Relaxed structures: Ti2Ta5

Biaxial strain was applied to Ti2Ta5 in the (100) plane. Positive strain is tensile. The atoms and the rest of the lattice relaxed, so that the only stress is the imposed one.

Ti2Ta5 (I4/mmm), relaxed in PBEsol (VASP):
{"group": "I4/mmm", "cell": {"a": 3.276, "c": 22.614}, "sites": [["Ta", "2a", 0, 0, 0], ["Ta", "4e", 0, 0, 0.1444], ["Ta", "4e", 0, 0, 0.4269], ["Ti", "4e", 0, 0, 0.2867]]}

Ti2Ta5 (I4/mmm), relaxed in SG4 (VASP):
{"group": "I4/mmm", "cell": {"a": 3.284, "c": 22.643}, "sites": [["Ta", "2a", 0, 0, 0], ["Ta", "4e", 0, 0, 0.1443], ["Ta", "4e", 0, 0, 0.427], ["Ti", "4e", 0, 0, 0.2868]]}

Ti2Ta5 (I4/mmm), -1.2% biaxial strain in the (100) plane, relaxed in r2SCAN (VASP):
{"group": "Immm", "cell": {"a": 3.274, "b": 3.363, "c": 22.501}, "sites": [["Ta", "2b", 0, 0.5, 0.5], ["Ta", "4j", 0, 0.5, 0.0732], ["Ta", "4j", 0, 0.5, 0.3556], ["Ti", "4j", 0, 0.5, 0.2136]]}

Ti2Ta5 (I4/mmm), -1.2% biaxial strain in the (100) plane, relaxed in PBEsol (VASP):
{"group": "Immm", "cell": {"a": 3.237, "b": 3.322, "c": 22.345}, "sites": [["Ta", "2a", 0, 0, 0], ["Ta", "4i", 0, 0, 0.1451], ["Ta", "4i", 0, 0, 0.4267], ["Ti", "4i", 0, 0, 0.2861]]}

Ti2Ta5 (I4/mmm), -1.2% biaxial strain in the (100) plane, relaxed in SG4 (VASP):
{"group": "Immm", "cell": {"a": 3.245, "b": 3.331, "c": 22.37}, "sites": [["Ta", "2a", 0, 0, 0], ["Ta", "4i", 0, 0, 0.145], ["Ta", "4i", 0, 0, 0.4267], ["Ti", "4i", 0, 0, 0.2861]]}

Ti2Ta5 (I4/mmm), -2.4% biaxial strain in the (100) plane, relaxed in r2SCAN (VASP):
{"group": "Immm", "cell": {"a": 3.234, "b": 3.423, "c": 22.228}, "sites": [["Ta", "2a", 0, 0, 0], ["Ta", "4i", 0, 0, 0.1453], ["Ta", "4i", 0, 0, 0.4265], ["Ti", "4i", 0, 0, 0.2855]]}

Ti2Ta5 (I4/mmm), -2.4% biaxial strain in the (100) plane, relaxed in PBEsol (VASP):
{"group": "Immm", "cell": {"a": 3.198, "b": 3.38, "c": 22.073}, "sites": [["Ta", "2b", 0, 0.5, 0.5], ["Ta", "4j", 0, 0.5, 0.0736], ["Ta", "4j", 0, 0.5, 0.3542], ["Ti", "4j", 0, 0.5, 0.2147]]}

Ti2Ta5 (I4/mmm), -2.4% biaxial strain in the (100) plane, relaxed in SG4 (VASP):
{"group": "Immm", "cell": {"a": 3.205, "b": 3.389, "c": 22.098}, "sites": [["Ta", "2a", 0, 0, 0], ["Ta", "4i", 0, 0, 0.1457], ["Ta", "4i", 0, 0, 0.4264], ["Ti", "4i", 0, 0, 0.2854]]}

Ti2Ta5 (I4/mmm), -3.6% biaxial strain in the (100) plane, relaxed in r2SCAN (VASP):
{"group": "Immm", "cell": {"a": 3.194, "b": 3.501, "c": 21.955}, "sites": [["Ta", "2b", 0, 0.5, 0.5], ["Ta", "4j", 0, 0.5, 0.0738], ["Ta", "4j", 0, 0.5, 0.3537], ["Ti", "4j", 0, 0.5, 0.2158]]}

Ti2Ta5 (I4/mmm), -3.6% biaxial strain in the (100) plane, relaxed in PBEsol (VASP):
{"group": "Immm", "cell": {"a": 3.158, "b": 3.447, "c": 21.802}, "sites": [["Ta", "2a", 0, 0, 0], ["Ta", "4i", 0, 0, 0.1465], ["Ta", "4i", 0, 0, 0.4262], ["Ti", "4i", 0, 0, 0.2846]]}

Ti2Ta5 (I4/mmm), -3.6% biaxial strain in the (100) plane, relaxed in SG4 (VASP):
{"group": "Immm", "cell": {"a": 3.166, "b": 3.457, "c": 21.826}, "sites": [["Ta", "2b", 0, 0.5, 0.5], ["Ta", "4j", 0, 0.5, 0.0737], ["Ta", "4j", 0, 0.5, 0.3537], ["Ti", "4j", 0, 0.5, 0.2154]]}

Ti2Ta5 (I4/mmm), -3.6% biaxial strain in the (100) plane, other dimensions held, relaxed in r2SCAN (VASP):
{"group": "Immm", "cell": {"a": 3.194, "b": 3.313, "c": 21.955}, "sites": [["Ta", "2a", 0, 0, 0], ["Ta", "4i", 0, 0, 0.1461], ["Ta", "4i", 0, 0, 0.4262], ["Ti", "4i", 0, 0, 0.2849]]}

Ti2Ta5 (I4/mmm), -3.6% biaxial strain in the (100) plane, other dimensions held, relaxed in PBEsol (VASP):
{"group": "Immm", "cell": {"a": 3.158, "b": 3.276, "c": 21.802}, "sites": [["Ta", "2a", 0, 0, 0], ["Ta", "4i", 0, 0, 0.1467], ["Ta", "4i", 0, 0, 0.426], ["Ti", "4i", 0, 0, 0.2847]]}

Ti2Ta5 (I4/mmm), -3.6% biaxial strain in the (100) plane, other dimensions held, relaxed in SG4 (VASP):
{"group": "Immm", "cell": {"a": 3.166, "b": 3.284, "c": 21.826}, "sites": [["Ta", "2b", 0, 0.5, 0.5], ["Ta", "4j", 0, 0.5, 0.0739], ["Ta", "4j", 0, 0.5, 0.3534], ["Ti", "4j", 0, 0.5, 0.2153]]}
